Relaxed structures: Mo3RuCo2Si3

In Mo3RuCo2Si3, one Si atom in 12 (next to 3 Co, 3 Mo, 1 Ru and 3 Si) was replaced by Ni or Ga. All runs used one cell of 36 atoms, in which the atoms and the lattice relaxed.

Mo3RuCo2Si3 (P3m1), relaxed in r2SCAN+rVV10:
{"group": "P3m1", "cell": {"a": 3.936, "c": 9.882}, "sites": [["Co", "1b", "1/3", "2/3", 0.3304], ["Co", "1c", "2/3", "1/3", 0.671], ["Mo", "1b", "1/3", "2/3", 0.0857], ["Mo", "1b", "1/3", "2/3", 0.5927], ["Mo", "1c", "2/3", "1/3", 0.4078], ["Ru", "1a", 0, 0, 0.0002], ["Si", "1a", 0, 0, 0.2534], ["Si", "1a", 0, 0, 0.7502], ["Si", "1c", "2/3", "1/3", 0.9088]]}

Mo3RuCo2Si3 (P3m1), relaxed in HSE06:
{"group": "P3m1", "cell": {"a": 3.919, "c": 9.866}, "sites": [["Co", "1b", "1/3", "2/3", 0.6702], ["Co", "1c", "2/3", "1/3", 0.3282], ["Mo", "1b", "1/3", "2/3", 0.406], ["Mo", "1b", "1/3", "2/3", 0.9148], ["Mo", "1c", "2/3", "1/3", 0.5935], ["Ru", "1a", 0, 0, 0.9995], ["Si", "1a", 0, 0, 0.2499], ["Si", "1a", 0, 0, 0.7465], ["Si", "1c", "2/3", "1/3", 0.0913]]}

Ni substituting for Si (next to 3 Co, 3 Mo, 1 Ru and 3 Si) in Mo3RuCo2Si3 (P3m1), 1 in 12, relaxed in r2SCAN:
{"group": "P3m1", "cell": {"a": 7.878, "c": 9.895}, "sites": [["Co", "1b", "1/3", "2/3", 0.674], ["Co", "1c", "2/3", "1/3", 0.3329], ["Co", "3d", 0.1677, 0.3354, 0.3318], ["Co", "3d", 0.3445, 0.1723, 0.6662], ["Mo", "1b", "1/3", "2/3", 0.4098], ["Mo", "1c", "2/3", "1/3", 0.0856], ["Mo", "1c", "2/3", "1/3", 0.5913], ["Mo", "3d", 0.1651, 0.3303, 0.5959], ["Mo", "3d", 0.1663, 0.3327, 0.0867], ["Mo", "3d", 0.3304, 0.1652, 0.4079], ["Ni", "1a", 0, 0, 0.758], ["Ru", "1a", 0, 0, 0.0076], ["Ru", "3d", 0.5007, 0.0014, 0.0004], ["Si", "1a", 0, 0, 0.2544], ["Si", "1b", "1/3", "2/3", 0.9079], ["Si", "3d", 0.0006, 0.5003, 0.751], ["Si", "3d", 0.3276, 0.1638, 0.8993], ["Si", "3d", 0.5001, 0.0002, 0.2537]]}

Ni substituting for Si (next to 3 Co, 3 Mo, 1 Ru and 3 Si) in Mo3RuCo2Si3 (P3m1), 1 in 12, relaxed in PBEsol:
{"group": "P3m1", "cell": {"a": 7.857, "c": 9.831}, "sites": [["Co", "1b", "1/3", "2/3", 0.6719], ["Co", "1c", "2/3", "1/3", 0.3329], ["Co", "3d", 0.168, 0.336, 0.3327], ["Co", "3d", 0.3449, 0.1725, 0.6665], ["Mo", "1b", "1/3", "2/3", 0.41], ["Mo", "1c", "2/3", "1/3", 0.0852], ["Mo", "1c", "2/3", "1/3", 0.5906], ["Mo", "3d", 0.1638, 0.3276, 0.5961], ["Mo", "3d", 0.1665, 0.333, 0.0867], ["Mo", "3d", 0.3306, 0.1653, 0.4087], ["Ni", "1a", 0, 0, 0.7552], ["Ru", "1a", 0, 0, 0.0075], ["Ru", "3d", 0.5006, 0.0013, 0], ["Si", "1a", 0, 0, 0.2552], ["Si", "1b", "1/3", "2/3", 0.9083], ["Si", "3d", 0.0008, 0.5004, 0.7492], ["Si", "3d", 0.3266, 0.1633, 0.9006], ["Si", "3d", 0.5002, 0.0004, 0.2539]]}

Ni substituting for Si (next to 3 Co, 3 Mo, 1 Ru and 3 Si) in Mo3RuCo2Si3 (P3m1), 1 in 12, relaxed in r2SCAN+rVV10:
{"group": "P3m1", "cell": {"a": 7.862, "c": 9.875}, "sites": [["Co", "1b", "1/3", "2/3", 0.6734], ["Co", "1c", "2/3", "1/3", 0.3332], ["Co", "3d", 0.1678, 0.3356, 0.3318], ["Co", "3d", 0.3445, 0.1723, 0.6664], ["Mo", "1b", "1/3", "2/3", 0.4098], ["Mo", "1c", "2/3", "1/3", 0.0858], ["Mo", "1c", "2/3", "1/3", 0.5914], ["Mo", "3d", 0.1648, 0.3297, 0.5958], ["Mo", "3d", 0.1663, 0.3326, 0.0868], ["Mo", "3d", 0.3301, 0.1651, 0.4081], ["Ni", "1a", 0, 0, 0.7576], ["Ru", "1a", 0, 0, 0.0071], ["Ru", "3d", 0.5006, 0.0013, 0.0005], ["Si", "1a", 0, 0, 0.2543], ["Si", "1b", "1/3", "2/3", 0.9074], ["Si", "3d", 0.0008, 0.5004, 0.7509], ["Si", "3d", 0.3278, 0.1639, 0.8992], ["Si", "3d", 0.5001, 0.0003, 0.2538]]}

Ni substituting for Si (next to 3 Co, 3 Mo, 1 Ru and 3 Si) in Mo3RuCo2Si3 (P3m1), 1 in 12, relaxed in HSE06 (doubtful: the cells may differ in a second way, such as a distortion that only some of them made, so their differences needn't come from the stated change):
{"group": "P3m1", "cell": {"a": 7.829, "c": 9.867}, "sites": [["Co", "1b", "1/3", "2/3", 0.6816], ["Co", "1c", "2/3", "1/3", 0.3449], ["Co", "3d", 0.1654, 0.3309, 0.3277], ["Co", "3d", 0.3486, 0.1743, 0.663], ["Mo", "1b", "1/3", "2/3", 0.4133], ["Mo", "1c", "2/3", "1/3", 0.0888], ["Mo", "1c", "2/3", "1/3", 0.5975], ["Mo", "3d", 0.1661, 0.3322, 0.0855], ["Mo", "3d", 0.1714, 0.3428, 0.5918], ["Mo", "3d", 0.3248, 0.1624, 0.4076], ["Ni", "1a", 0, 0, 0.7573], ["Ru", "1a", 0, 0, 0.005], ["Ru", "3d", 0.5015, 0.003, 0.0022], ["Si", "1a", 0, 0, 0.2494], ["Si", "1b", "1/3", "2/3", 0.911], ["Si", "3d", 0.0003, 0.5001, 0.2556], ["Si", "3d", 0.0017, 0.5008, 0.7535], ["Si", "3d", 0.3286, 0.1643, 0.8969]]}

Ga substituting for Si (next to 3 Co, 3 Mo, 1 Ru and 3 Si) in Mo3RuCo2Si3 (P3m1), 1 in 12, relaxed in r2SCAN:
{"group": "P3m1", "cell": {"a": 7.905, "c": 9.905}, "sites": [["Co", "1b", "1/3", "2/3", 0.6747], ["Co", "1c", "2/3", "1/3", 0.3339], ["Co", "3d", 0.1665, 0.333, 0.3309], ["Co", "3d", 0.3415, 0.1707, 0.6662], ["Ga", "1a", 0, 0, 0.7489], ["Mo", "1b", "1/3", "2/3", 0.4096], ["Mo", "1c", "2/3", "1/3", 0.0855], ["Mo", "1c", "2/3", "1/3", 0.5933], ["Mo", "3d", 0.167, 0.3341, 0.0858], ["Mo", "3d", 0.1687, 0.3374, 0.5923], ["Mo", "3d", 0.3311, 0.1656, 0.4063], ["Ru", "1a", 0, 0, 0.0072], ["Ru", "3d", 0.5006, 0.0012, 0.0003], ["Si", "1a", 0, 0, 0.254], ["Si", "1b", "1/3", "2/3", 0.9107], ["Si", "3d", 0.0003, 0.5002, 0.2537], ["Si", "3d", 0.3317, 0.1658, 0.9081], ["Si", "3d", 0.5003, 0.0005, 0.7506]]}

Ga substituting for Si (next to 3 Co, 3 Mo, 1 Ru and 3 Si) in Mo3RuCo2Si3 (P3m1), 1 in 12, relaxed in PBEsol:
{"group": "P3m1", "cell": {"a": 7.877, "c": 9.854}, "sites": [["Co", "1b", "1/3", "2/3", 0.6741], ["Co", "1c", "2/3", "1/3", 0.3331], ["Co", "3d", 0.1666, 0.3332, 0.3314], ["Co", "3d", 0.3408, 0.1704, 0.6661], ["Ga", "1a", 0, 0, 0.7481], ["Mo", "1b", "1/3", "2/3", 0.41], ["Mo", "1c", "2/3", "1/3", 0.0855], ["Mo", "1c", "2/3", "1/3", 0.5919], ["Mo", "3d", 0.1671, 0.3342, 0.0861], ["Mo", "3d", 0.1686, 0.3372, 0.5918], ["Mo", "3d", 0.3317, 0.1658, 0.407], ["Ru", "1a", 0, 0, 0.0073], ["Ru", "3d", 0.5006, 0.0011, 0.0002], ["Si", "1a", 0, 0, 0.2547], ["Si", "1b", "1/3", "2/3", 0.9114], ["Si", "3d", 0.0003, 0.5001, 0.2538], ["Si", "3d", 0.3315, 0.1658, 0.9087], ["Si", "3d", 0.5003, 0.0006, 0.7494]]}

Ga substituting for Si (next to 3 Co, 3 Mo, 1 Ru and 3 Si) in Mo3RuCo2Si3 (P3m1), 1 in 12, relaxed in r2SCAN+rVV10:
{"group": "P3m1", "cell": {"a": 7.888, "c": 9.884}, "sites": [["Co", "1b", "1/3", "2/3", 0.6744], ["Co", "1c", "2/3", "1/3", 0.3339], ["Co", "3d", 0.1666, 0.3331, 0.3309], ["Co", "3d", 0.3413, 0.1707, 0.6663], ["Ga", "1a", 0, 0, 0.7489], ["Mo", "1b", "1/3", "2/3", 0.4096], ["Mo", "1c", "2/3", "1/3", 0.0858], ["Mo", "1c", "2/3", "1/3", 0.5931], ["Mo", "3d", 0.1671, 0.3341, 0.086], ["Mo", "3d", 0.1686, 0.3371, 0.5922], ["Mo", "3d", 0.3312, 0.1656, 0.4064], ["Ru", "1a", 0, 0, 0.0072], ["Ru", "3d", 0.5006, 0.0012, 0.0003], ["Si", "1a", 0, 0, 0.2542], ["Si", "1b", "1/3", "2/3", 0.9104], ["Si", "3d", 0.0003, 0.5001, 0.2537], ["Si", "3d", 0.3317, 0.1658, 0.9078], ["Si", "3d", 0.5002, 0.0005, 0.7505]]}

Ga substituting for Si (next to 3 Co, 3 Mo, 1 Ru and 3 Si) in Mo3RuCo2Si3 (P3m1), 1 in 12, relaxed in HSE06 (doubtful: the cells may differ in a second way, such as a distortion that only some of them made, so their differences needn't come from the stated change):
{"group": "P3m1", "cell": {"a": 7.873, "c": 9.838}, "sites": [["Co", "1b", "1/3", "2/3", 0.6844], ["Co", "1c", "2/3", "1/3", 0.3486], ["Co", "3d", 0.1635, 0.3269, 0.3277], ["Co", "3d", 0.3469, 0.1734, 0.6609], ["Ga", "1a", 0, 0, 0.7404], ["Mo", "1b", "1/3", "2/3", 0.4157], ["Mo", "1c", "2/3", "1/3", 0.0892], ["Mo", "1c", "2/3", "1/3", 0.5995], ["Mo", "3d", 0.1664, 0.3328, 0.0841], ["Mo", "3d", 0.1745, 0.3489, 0.5898], ["Mo", "3d", 0.3259, 0.163, 0.4052], ["Ru", "1a", 0, 0, 0.0026], ["Ru", "3d", 0.5017, 0.0034, 0.0021], ["Si", "1a", 0, 0, 0.2481], ["Si", "1b", "1/3", "2/3", 0.9159], ["Si", "3d", 0.0015, 0.5007, 0.2564], ["Si", "3d", 0.3321, 0.166, 0.9068], ["Si", "3d", 0.5003, 0.0006, 0.7521]]}
